Relaxed structures: SiO2

The outermost plane of O on both faces of a (100) film of SiO2 was replaced by S or Se. The film has 18 atoms in its cell. They relaxed, at the in-plane lattice that an earlier step gave it.

A (100) film of SiO2, about 13 Å thick, relaxed in PBE (Quantum ESPRESSO):
18
Lattice="4.2335 0 0 0 2.6935 0 0 0 25.2194" pbc="T T F"
O 2.723 0 6.432
Si 2.248 1.347 7.35
O 1.214 0 8.098
O 3.406 1.347 8.647
Si 0.041 0 9.436
O 0.85 1.347 10.252
O 2.97 0 10.739
Si 2.151 1.347 11.553
O 1.331 0 12.367
O 3.448 1.347 12.852
Si 0.034 0 13.666
O 0.853 1.347 14.48
O 2.967 0 14.967
Si 2.157 1.347 15.783
O 1.29 0 16.572
O 3.331 1.347 17.121
Si 0.131 0 17.87
O 0.606 1.347 18.788

A (100) film of SiO2, about 13 Å thick, with S for the outermost O, relaxed in PBE (Quantum ESPRESSO):
18
Lattice="4.2335 0 0 0 2.6935 0 0 0 25.3922" pbc="T T F"
S 2.779 0 5.97
Si 2.196 1.347 7.431
O 1.251 0 8.197
O 3.413 1.347 8.725
Si 0.029 0 9.524
O 0.842 1.347 10.34
O 2.96 0 10.825
Si 2.142 1.347 11.64
O 1.323 0 12.454
O 3.44 1.347 12.938
Si 0.025 0 13.753
O 0.843 1.347 14.567
O 2.959 0 15.052
Si 2.145 1.347 15.869
O 1.296 0 16.668
O 3.368 1.347 17.195
Si 0.079 0 17.961
S 0.662 1.347 19.422

A (100) film of SiO2, about 13 Å thick, with Se for the outermost O, relaxed in PBE (Quantum ESPRESSO):
18
Lattice="4.2335 0 0 0 2.6935 0 0 0 25.3922" pbc="T T F"
Se 3.104 0 5.717
Si 2.112 1.347 7.42
O 1.249 0 8.208
O 3.387 1.347 8.714
Si 4.216 0 9.525
O 0.8 1.347 10.343
O 2.916 0 10.822
Si 2.1 1.347 11.64
O 1.284 0 12.457
O 3.401 1.347 12.935
Si 4.217 0 13.752
O 0.799 1.347 14.57
O 2.916 0 15.049
Si 2.099 1.347 15.867
O 1.27 0 16.679
O 3.365 1.347 17.184
Si 4.229 0 17.972
Se 0.987 1.347 19.676
